Crystal record: Ni3PtTiSi3 (Cmm2)

Ni3PtTiSi3 was derived from Ni4GeSi3 (Cmm2; itself made from NiSi by substitution) by replacing Ge by Ti, then replacing 25% of the Ni by Pt in an ordered pattern.

Method
Our DFT code relaxed the cell in r2SCAN, with our DFT code's soft PAW datasets, plane waves to 500 eV, Gaussian smearing of 0.1 eV. That geometry also served for the hybrid HSE06 (our DFT code). A copy was also relaxed with PBEsol (our DFT code) and the machine-learned potential PET-OMat-S.

Computing times, on virtual CPUs of a shared AMD EPYC server
Method | k-points | One run
r2SCAN (our DFT code) | 9×9×8 | 1.8 min on 1 CPU
r2SCAN (VASP) | 9×9×8 | not given
PBEsol (our DFT code) | 9×9×8 | 76 s on 1 CPU
r2SCAN (our DFT code, second run) | 9×9×8 | 50 s on 1 CPU
HSE06 (our DFT code) | 7×7×7 | 73 s on 4 CPUs
HSE03 (our DFT code) | 7×7×7 | 74 s on 4 CPUs
PET-OMat-S | n/a | under 1 s on 1 CPU
One run is the wall time to compute the 8-atom cell from scratch, at fixed geometry with those k-points, plus any analysis of its bands, orbitals and charges, which differs between methods.

The properties listed below are for a state with no moment on Ni. HSE06 tends to make a metal's bands too wide and its moments too large, so a GGA is often nearer to measurement. The density of states is a broadened average over interpolated bands, and can be 20% or more from the value at the Fermi level itself.

Properties
Property | r2SCAN | HSE06 | PBEsol | PET-OMat-S
Formation energy (eV/atom) | −0.394 | n/a | −0.493 | −0.435
Volume per atom (Å³) | 12.53 | n/a | 12.43 | 12.80
Density of states within 0.4 eV of E_F (states/eV per atom) | 0.47 | 0.30 | 0.53 | n/a

It has no band gap in r2SCAN, and the states at the Fermi level are mainly Ni d and Ti d. It has none in HSE06 or HSE03 either.

Stability
At 0 K, PET-OMat-S finds almost no stiffness against one strain.

Structure
The crystal is orthorhombic (Cmm2). Its primitive cell in POSCAR format:
Ni3PtTiSi3
1.0
3.6946 -2.6683 0
3.6946 2.6683 0
0 0 5.0839
Si Pt Ni Ti
3 1 3 1
Direct
0.5 0 0.1603
0.5 0.5 0.8086
0 0.5 0.1603
0 0 0.3703
0.5 0 0.6537
0.5 0.5 0.3249
0 0.5 0.6537
0 0 0.8682